Computed properties of HfZr3F8 (R3m)

HfZr3F8 was modelled from ZrCl2 (R3m) by replacing 25% of the Zr by Hf in an ordered pattern, then replacing Cl by F.

We optimised the atoms and lattice with plane-wave HSE06+D3 in VASP, keeping the symmetry. For comparison we relaxed it with r2SCAN+D3(BJ) (our DFT code) and the machine-learned potential SevenNet-0+D3(BJ).

Computing times, on virtual CPUs of a shared AMD EPYC server
Method | k-points | One run
HSE06+D3 (VASP) | 2×2×2 | not given
r2SCAN+D3(BJ) (our DFT code) | 6×6×6 | 74 s on 1 CPU
GLLB-SC (GPAW) | 6×6×6 | not given
v2-sregTM (VASP) | 6×6×6 | not given
DD-PBE0 (our DFT code) | 3×3×3 | 51 s on 1 CPU
SevenNet-0+D3(BJ) | n/a | under 1 s on 1 CPU
One run is the wall time to compute the 12-atom cell from scratch, at fixed geometry with those k-points, plus any analysis of its bands, orbitals and charges, which differs between methods. One run of DD-PBE0 (our DFT code) leaves out the run for its permittivity. Semilocal runs correct the energies, forces and stresses of HSE06+D3 (VASP) for a coarse k-mesh, and a single run's time leaves them out.

HSE06+D3 (VASP): In tests on layered crystals, this functional mostly had a layer's own lattice within 1%, but put the layers 2 to 3% too far apart. The HSE06+D3 k-mesh is coarse, which can put its gap about 0.1 eV off.

Trigonal, R3m (No. 160, hexagonal axes), with a = 6.114 Å, c = 15.434 Å
F 3a (0, 0, 0.2441), 9b (0.5054, 0.0108, 0.2450), 9b (0.3232, 0.1616, 0.0884), 3a (0, 0, 0.4233)
Hf 3a (0, 0, 0.0002)
Zr 9b (0.0024, 0.5012, 0.0001)

Hf has 6 F at 2.19 Å; Zr has 6 F at 2.23 to 2.26 Å.

At 0 K, HSE06+D3 finds no imaginary vibration at the zone centre.

Property | Method and value
Band gap (eV) | HSE06+D3 gives 2.38, r2SCAN+D3(BJ) gives 1.74
Formation energy (eV/atom) | r2SCAN+D3(BJ) gives −3.106, SevenNet-0+D3(BJ) gives −2.695
Volume per atom (Å³) | HSE06+D3 gives 13.88, r2SCAN+D3(BJ) gives 13.64, SevenNet-0+D3(BJ) gives 14.40
Bulk modulus (GPa) | SevenNet-0+D3(BJ) gives 83
Harmonic-mean electron mass (m_e) | r2SCAN+D3(BJ) gives 0.899
Harmonic-mean hole mass (m_e) | r2SCAN+D3(BJ) gives 1.00

In HSE06+D3 the gap is indirect. rVV10 in our DFT code disagrees on the bulk modulus, giving 57 GPa. LDA in the program Quantum ESPRESSO disagrees on the band gap, giving 1.04 eV.